Computed properties of ZnCd2Mn3Te6 (P312)

ZnCd2Mn3Te6 was modelled from CdMnTe2 (P312; itself made from MnTe by substitution) by replacing 33.3% of the Cd by Zn in an ordered pattern.

Method
VASP relaxed the cell in PBE, with PBE PAW potentials (Mn_pv, Zn, Cd, Te), a 500 eV cutoff, Gaussian smearing of 0.1 eV. That geometry also served for r2SCAN (VASP). A copy was also relaxed with the machine-learned potential SevenNet-l3i5.

Computing times, on virtual CPUs of a shared server
Method | k-points | One run
PBE (VASP) | 5×5×5 | 3.3 min on 8 CPUs
r2SCAN (VASP) | 5×5×5 | 6.4 min on 16 CPUs
SevenNet-l3i5 | n/a | under 1 s on 1 CPU
One run is the wall time to compute the 12-atom cell from scratch, at fixed geometry with those k-points, plus any analysis of its bands, orbitals and charges, which differs between methods.

A machine-learned potential finds that this structure, once disturbed, distorts and gains at least 49 meV per atom. The formation energy's elemental references include antiferromagnetic fcc Mn. Bulk ZnCd2Mn3Te6 was computed with parallel spins. At its relaxed geometry under PBE, the lower of two antiparallel starts ends about 100 meV per magnetic atom lower, so the moment, gap and stability given are not the ground state's.

Structure
data_ZnCd2Mn3Te6
_symmetry_space_group_name_H-M 'P312'
_symmetry_Int_Tables_number 149
_cell_length_a 7.288
_cell_length_b 7.288
_cell_length_c 6.808
_cell_angle_alpha 90
_cell_angle_beta 90
_cell_angle_gamma 120
loop_
_atom_site_label
_atom_site_fract_x
_atom_site_fract_y
_atom_site_fract_z
Mn1 0.3333 0.6667 0
Mn2 0.3333 0.6667 0.5
Mn3 0.6667 0.3333 0.5
Zn1 0 0 0
Cd1 0 0 0.5
Cd2 0.6667 0.3333 0
Te1 0.0111 0.6642 0.252

Stability
At 0 K, SevenNet-l3i5 finds it unstable, with imaginary vibration at the zone centre (down to 38i cm⁻¹).

Properties
Formation energy (eV/atom): PBE gives −0.124, SevenNet-l3i5 gives −0.148
Spin moment per atom (μB): PBE gives 1.17, r2SCAN gives 1.24
Volume per atom (Å³): PBE gives 26.09, SevenNet-l3i5 gives 26.00
Bulk modulus (GPa): SevenNet-l3i5 gives 46

It has no band gap in PBE, and the states at the Fermi level are mainly Mn d and Te p.